Crystal record: SrZrPbO5 (P-1)

This crystal was derived from CaZrGeO5 (P-1) by replacing Ge by Pb, then replacing Ca by Sr.

Structure relaxed by r2SCAN in a DFT program. Also run on that structure: the hybrid HSE06. Relaxed separately: PBEsol.

Computing times, on virtual CPUs of a shared AMD EPYC server
Method | k-points | One run
r2SCAN | 6×5×4 | 2.6 min on 1 CPU
PBEsol | 6×5×4 | 1.7 min on 1 CPU
r2SCAN (second run) | 6×5×4 | 94 s on 1 CPU
HSE06 | 3×3×2 | 61 s on 1 CPU
HISS+SOC | 3×3×2 | 2.8 min on 4 CPUs
One run is the wall time to compute the 16-atom cell from scratch, at fixed geometry with those k-points, plus any analysis of its bands, orbitals and charges, which differs between methods.

Spin-orbit coupling is left out of the properties listed below, though the crystal holds Pb.

The crystal is triclinic (P-1). Its primitive cell in extended XYZ format, in Å:
16
Lattice="5.7613 -0.1579 -0.2657 -2.4573 -0.0066 -5.8859 -0.6197 7.1696 2.7667" pbc="T T T"
O -1.898 6.288 -1.573
O 4.582 0.717 -1.812
O -1.91 1.783 -5.04
O 4.594 5.222 1.656
O 0.522 4.334 -0.402
O 2.162 2.671 -2.983
O -0.861 3.975 -3.605
O 3.545 3.03 0.22
O 1.673 0.105 -1.322
O 1.012 6.9 -2.063
Sr 0.078 1.438 -3.595
Sr 2.606 5.567 0.21
Pb -0.196 5.205 -2.111
Pb 2.881 1.8 -1.274
Zr 0 0 0
Zr -0.31 3.585 1.383

Property | Method and value
Band gap (eV) | r2SCAN gives 1.63, HSE06 gives 2.67, PBEsol gives 1.18
Formation energy (eV/atom) | r2SCAN gives −2.532, PBEsol gives −2.361
Volume per atom (Å³) | r2SCAN gives 15.38, PBEsol gives 15.18
Bulk modulus (GPa) | PBEsol gives 74

In r2SCAN the gap is indirect; the valence edge is mainly O p; the conduction edge is mainly O p and Pb s. The hybrid HISS+SOC in a DFT program disagrees on the band gap, giving 3.47 eV.

At 0 K, r2SCAN finds it unstable, with imaginary vibration at the zone centre (down to 32i cm⁻¹).